FeIr4 (I4/m)

The starting structure is a calculated one from the Alexandria database (agm003193533).

r2SCAN: meta-GGA DFT (our DFT code), gave the structure
HSE06: hybrid DFT (our DFT code), relaxed for itself
PBEsol: plane-wave DFT (our DFT code), relaxed for itself

Computing times, on virtual CPUs of a shared AMD EPYC server
Method | k-points | One run
r2SCAN (our DFT code) | 12×12×12 | 1.9 min on 2 CPUs
PBEsol (our DFT code) | 12×12×12 | 94 s on 1 CPU
r2SCAN+SOC (VASP) | 12×12×12 | not given
r2SCAN (our DFT code, second run) | 12×12×12 | 1.8 min on 1 CPU
HSE06 (our DFT code) | 10×10×10 | 48 s on 16 CPUs
HISS (our DFT code) | 10×10×10 | 54 s on 16 CPUs
PBEsol+DMFT (w2dynamics) | 10×10×10 | not given
One run is the wall time to compute the 5-atom cell from scratch, at fixed geometry with those k-points, plus any analysis of its bands, orbitals and charges, which differs between methods. DMFT's k-points and times are for primitive cells, which can have fewer atoms, and one run covers its bands and all the iterations of its loop.

r2SCAN tends to overstate a metal's moments. HSE06 tends to make a metal's bands too wide and its moments too large, so a GGA is often nearer to measurement. Bulk FeIr4 was computed with parallel spins. At its relaxed geometry under PBEsol, the lower of two antiparallel starts ends about 50 meV per magnetic atom lower, so the moment, gap and stability given are not the ground state's. That test may not hold for r2SCAN, which finds much larger moments.

The crystal is tetragonal (I4/m). Its primitive cell in POSCAR format:
FeIr4
1.0
-3.0083 3.0083 1.9182
3.0083 -3.0083 1.9182
3.0083 3.0083 -1.9182
Fe Ir
1 4
Direct
0 0 0
0.1989 0.3967 0.5956
0.8011 0.6033 0.4044
0.6033 0.1989 0.8022
0.3967 0.8011 0.1978

Formation energy (eV/atom): r2SCAN gives −0.068, HSE06 gives −0.134, PBEsol gives −0.034
Spin moment per atom (μB): r2SCAN gives 0.73, HSE06 gives 0.81, PBEsol gives 0.51
Volume per atom (Å³): r2SCAN gives 13.89, HSE06 gives 13.85, PBEsol gives 13.51
Bulk modulus (GPa): PBEsol gives 321

It has no band gap in r2SCAN, and the states at the Fermi level are mainly Ir d and Fe d. It has none in HSE06 or HISS either. The machine-learned potential PET-OMat-S disagrees on the bulk modulus, giving 231 GPa. Dynamical mean-field theory (PBEsol+DMFT in w2dynamics; U = 6.6 eV and J = 0.82 eV on Fe d) describes the paramagnet at 600 K. Such results depend on U and J. The paramagnet is a metal whose quasiparticles are damped, so its mass enhancement is rough. It has a mass enhancement of 2.2 and unscreened d moments of up to 1.7 μB.

A sample of this composition has been made, with a cell that fits Fm-3m (Baba et al., 2021).

At 0 K, r2SCAN finds no imaginary vibration at the zone centre.